MnFe2CoNi8 (Pmmm)

MnFe2CoNi8 was derived from MnFe2PdNi8 (Pmmm; itself made from Ni3Fe by substitution) by replacing Pd by Co.

How was it computed?
We optimised the atoms and lattice with plane-wave LDA in VASP, keeping the symmetry. We then ran all-electron PBE (FLEUR) on the result. For comparison we relaxed it with the machine-learned potential MACE-MPA-0.

Computing times, on virtual CPUs of a shared server
Method | k-points | One run
LDA (VASP) | 10×10×3 | not given
PBE (FLEUR) | 10×10×3 | 18 min on 8 CPUs
MACE-MPA-0 | n/a | under 1 s on 1 CPU
One run is the wall time to compute the 12-atom cell from scratch, at fixed geometry with those k-points, plus any analysis of its bands, orbitals and charges, which differs between methods.

The formation energy's elemental references include antiferromagnetic fcc Mn. The spins were started parallel, and another order may lie lower.

Where are the atoms?
The crystal is orthorhombic (Pmmm). Its primitive cell in JSON:
{"lattice_angstrom": [[3.4371, 0.0, 0.0], [0.0, 3.4803, 0.0], [0.0, 0.0, 10.32]], "species": ["Mn", "Fe", "Fe", "Ni", "Ni", "Ni", "Ni", "Ni", "Ni", "Ni", "Ni", "Co"], "fractional": [[0.0, 0.0, 0.0], [0.0, 0.0, 0.3354], [0.0, 0.0, 0.6646], [0.0, 0.5, 0.1693], [0.5, 0.5, 0.0], [0.5, 0.0, 0.169], [0.0, 0.5, 0.5], [0.5, 0.5, 0.335], [0.0, 0.5, 0.8307], [0.5, 0.5, 0.665], [0.5, 0.0, 0.831], [0.5, 0.0, 0.5]]}

What does the calculation predict?
Property | Method and value
Formation energy (eV/atom) | LDA gives −0.040, MACE-MPA-0 gives −0.098
Spin moment per atom (μB) | LDA gives 1.18, PBE gives 1.26
Volume per atom (Å³) | LDA gives 10.29, MACE-MPA-0 gives 11.28
Bulk modulus (GPa) | MACE-MPA-0 gives 195

It has no band gap in LDA, and the states at the Fermi level are mainly Ni d.

What is known of its stability?
At 0 K, MACE-MPA-0 finds no imaginary vibration in a supercell of 48 atoms.